Relaxed structures: Sc3TiN4

One point defect at a time was put into Sc3TiN4: N vacancy (next to 6 Sc); Ti vacancy; Sc vacancy. The perfect cell has 32 atoms. Its lattice was held, and the atoms relaxed.

A neutral N vacancy (next to 6 Sc) in Sc3TiN4 (Pm-3m), 32-atom cell, relaxed in PBEsol:
{"group": "Im-3m", "cell": {"a": 8.783}, "sites": [["N", "6b", 0, 0, 0.5], ["N", "24h", 0, 0.249, 0.249], ["Sc", "12d", 0, 0.25, 0.5], ["Sc", "12e", 0, 0, 0.2571], ["Ti", "8c", 0.25, 0.25, 0.25]]}

A neutral Ti vacancy in Sc3TiN4 (Pm-3m), 32-atom cell, relaxed in PBEsol:
{"group": "Im-3m", "cell": {"a": 8.783}, "sites": [["N", "8c", 0.25, 0.25, 0.25], ["N", "12d", 0, 0.25, 0.5], ["N", "12e", 0, 0, 0.2742], ["Sc", "24h", 0, 0.2472, 0.2472], ["Ti", "6b", 0, 0, 0.5]]}

A neutral Sc vacancy in Sc3TiN4 (Pm-3m), 32-atom cell, relaxed in PBEsol:
{"group": "Fmm2", "cell": {"a": 8.783, "b": 12.421, "c": 12.421}, "sites": [["N", "8b", 0.25, 0.25, 0.2498], ["N", "8b", 0.25, 0.25, 0.4985], ["N", "8c", 0, 0.1177, 0.3856], ["N", "8c", 0, 0.123, 0.8855], ["N", "8c", 0, 0.1322, 0.1324], ["N", "8c", 0, 0.1345, 0.6295], ["N", "8d", 0.2373, 0, 0.2489], ["N", "8d", 0.2493, 0, 0.9999], ["Sc", "4a", 0, 0, 0.251], ["Sc", "8c", 0, 0.2497, 0.4999], ["Sc", "16e", 0.247, 0.1229, 0.8737], ["Sc", "16e", 0.249, 0.1225, 0.6281], ["Ti", "4a", 0, 0, 0.4957], ["Ti", "4a", 0, 0, 0.9858], ["Ti", "8c", 0, 0.2424, 0.7398]]}
